Trigonal In9AlGa2Se12 from first principles

In9AlGa2Se12 was derived from In3GaSe4 (P3m1; itself made from InSe by substitution) by replacing 33.3% of the Ga by Al in an ordered pattern.

Structure relaxed by PBE+D3(BJ) in the program GPAW. Also run on that structure: the hybrid B3LYP (VASP). Relaxed separately: the machine-learned potential MACE-MPA-0+D3(BJ).

Computing times, on virtual CPUs of a shared server
Method | k-points | One run
PBE+D3(BJ) (GPAW) | 4×4×2 | 3.7 min on 8 CPUs
r2SCAN+D3(BJ) (VASP) | 4×4×2 | not given
B3LYP (VASP) | 2×2×1 | not given
MACE-MPA-0+D3(BJ) | n/a | under 1 s on 1 CPU
One run is the wall time to compute the 24-atom cell from scratch, at fixed geometry with those k-points, plus any analysis of its bands, orbitals and charges, which differs between methods.

Property | Method and value
Band gap (eV) | PBE+D3(BJ) gives 0.47, B3LYP gives 1.58
Formation energy (eV/atom) | PBE+D3(BJ) gives −0.498, MACE-MPA-0+D3(BJ) gives −0.523
Volume per atom (Å³) | PBE+D3(BJ) gives 28.00, MACE-MPA-0+D3(BJ) gives 28.89
Bulk modulus (GPa) | MACE-MPA-0+D3(BJ) gives 31
Harmonic-mean electron mass (m_e) | PBE+D3(BJ) gives 0.089

In PBE+D3(BJ) the gap is direct in this ordered cell; the valence edge is mainly Se p; the conduction edge is mainly In s, Se s and Se p.

At 0 K, MACE-MPA-0+D3(BJ) finds no imaginary vibration at the zone centre.

data_In9AlGa2Se12
_symmetry_space_group_name_H-M 'P31m'
_symmetry_Int_Tables_number 157
_cell_length_a 6.843
_cell_length_b 6.843
_cell_length_c 16.569
_cell_angle_alpha 90
_cell_angle_beta 90
_cell_angle_gamma 120
loop_
_atom_site_label
_atom_site_fract_x
_atom_site_fract_y
_atom_site_fract_z
Al1 0 0 0.341
Ga1 0.3333 0.6667 0.3307
Se1 0 0.3339 0.4
Se2 0 0 0.9128
Se3 0.3333 0.6667 0.9128
Se4 0 0 0.5849
Se5 0.3333 0.6667 0.5848
Se6 0 0.3286 0.0951
In1 0 0.3336 0.6651
In2 0 0 0.1809
In3 0.3333 0.6667 0.1723
In4 0 0.3333 0.8328